Crystal record: PbHf2SiO8 (Imm2)

PbHf2SiO8 was built from SnGe2SiO8 (Imm2; itself made from SiO2 by substitution) by replacing Ge by Hf, then replacing Sn by Pb.

How was it computed?
The geometry is from PBEsol (VASP, 520 eV cutoff) under symmetry constraints. Single-point runs followed with the hybrid HSE06@PBE (GPAW) and PBE (GPAW). Values from the machine-learned potential PET-OMat-S follow a separate relaxation.

Computing times, on virtual CPUs of a shared server
Method | k-points | One run
PBEsol (VASP) | 7×7×7 | not given
PBE (GPAW) | 7×7×7 | 4.3 min on 4 CPUs
HSE06@PBE (GPAW) | 4×4×4 | 5.3 min on 8 CPUs
PET-OMat-S | n/a | under 1 s on 1 CPU
One run is the wall time to compute the 12-atom cell from scratch, at fixed geometry with those k-points, plus any analysis of its bands, orbitals and charges, which differs between methods.

Spin-orbit coupling is left out of the properties listed below, though the crystal holds Pb.

Where are the atoms?
data_PbHf2SiO8
_symmetry_space_group_name_H-M 'Imm2'
_symmetry_Int_Tables_number 44
_cell_length_a 6.627
_cell_length_b 6.716
_cell_length_c 6.245
_cell_angle_alpha 90
_cell_angle_beta 90
_cell_angle_gamma 90
loop_
_atom_site_label
_atom_site_fract_x
_atom_site_fract_y
_atom_site_fract_z
O1 0.3165 0 0.9681
O2 0 0.2187 0.2394
O3 0.3244 0 0.5283
O4 0 0.2031 0.7633
Si1 0 0.5 0.2527
Hf1 0 0 0.003
Hf2 0.5 0 0.2441
Pb1 0 0 0.5021

Hf has 6 O at 2.00 to 2.12 Å; Si has 6 O at 1.81 to 1.89 Å; Pb has 6 O at 2.13 to 2.20 Å.

What is known of its stability?
At 0 K, PET-OMat-S finds no imaginary vibration at the zone centre.

What does the calculation predict?
Band gap (eV): PBEsol gives 1.03, HSE06@PBE gives 2.72, PBE gives 1.17
Formation energy (eV/atom): PBEsol gives −2.618
Volume per atom (Å³): PBEsol gives 11.58, PET-OMat-S gives 11.93
Bulk modulus (GPa): PET-OMat-S gives 187
Harmonic-mean electron mass (m_e): PBEsol gives 0.282
Harmonic-mean hole mass (m_e): PBEsol gives 1.78

In PBEsol the gap is direct; the valence edge is mainly O p; the conduction edge is mainly Pb s and O p.